Computed properties of Pt6Ni5Si (Cmmm)

The starting structure is a calculated one from the Alexandria database (agm006068598).

The geometry is from r2SCAN (our DFT code, 500 eV cutoff) under symmetry constraints. Single-point runs followed with the hybrid HSE06 (our DFT code). Values from PBEsol (our DFT code) follow a separate relaxation.

Computing times, on virtual CPUs of a shared AMD EPYC server
Method | k-points | One run
r2SCAN (our DFT code) | 9×9×5 | 3.3 min on 2 CPUs
r2SCAN (VASP) | 9×9×5 | not given
PBEsol (our DFT code) | 9×9×5 | 2 min on 2 CPUs
r2SCAN (our DFT code, second run) | 9×9×5 | 2.2 min on 2 CPUs
HSE06 (our DFT code) | 9×9×5 | 3.5 min on 16 CPUs
HISS (our DFT code) | 9×9×5 | 3 min on 16 CPUs
PBEsol+DMFT (w2dynamics) | 10×10×6 | not given
One run is the wall time to compute the 12-atom cell from scratch, at fixed geometry with those k-points, plus any analysis of its bands, orbitals and charges, which differs between methods. DMFT's k-points and times are for primitive cells, which can have fewer atoms, and one run covers its bands and all the iterations of its loop.

r2SCAN tends to overstate a metal's moments. HSE06 tends to make a metal's bands too wide and its moments too large, so a GGA is often nearer to measurement. The density of states is a broadened average over interpolated bands, and can be 20% or more from the value at the Fermi level itself. Bulk Pt6Ni5Si was computed with parallel spins. At its relaxed geometry under PBEsol, one antiparallel start ends within 15 meV per magnetic atom, so the true order is left open. That test may not hold for r2SCAN, which finds much larger moments. A review of the runs doubts the density of states and spin moment per atom from HISS (our DFT code), as the run may have ended in a false, metastable or unconverged electronic or spin state.

The crystal is orthorhombic (Cmmm). Its primitive cell in extended XYZ format, in Å:
12
Lattice="1.9331 -5.8003 0 1.9331 5.8003 0 0 0 7.0288" pbc="T T T"
Si 0 0 3.514
Ni 0 0 0
Ni 1.933 -1.889 0
Ni 1.933 1.889 0
Ni 1.933 -1.994 3.514
Ni 1.933 1.994 3.514
Pt 1.933 0 1.859
Pt 1.933 0 5.17
Pt 1.933 -3.878 1.769
Pt 1.933 3.878 5.26
Pt 1.933 3.878 1.769
Pt 1.933 -3.878 5.26

Property | Method and value
Formation energy (eV/atom) | r2SCAN gives −0.237, PBEsol gives −0.225
Spin moment per atom (μB) | r2SCAN gives 0.46, HSE06 gives 0.57, PBEsol gives 0.32
Volume per atom (Å³) | r2SCAN gives 13.14, PBEsol gives 12.89
Density of states within 0.4 eV of E_F (states/eV per atom) | r2SCAN gives 0.93, HSE06 gives 0.26, PBEsol gives 1.32

It has no band gap in r2SCAN, and the states at the Fermi level are mainly Ni d and Pt d. It has none in HSE06 or HISS either. Dynamical mean-field theory (PBEsol+DMFT in w2dynamics; U = 8.5 eV and J = 0.93 eV on Ni d) describes the paramagnet at 600 K. Such results depend on U and J. The paramagnet is a Fermi liquid. It has a mass enhancement of 1.8 and no large unscreened d moment.

At 0 K, the machine-learned potential PET-OMat-S finds no imaginary vibration in a supercell of 48 atoms.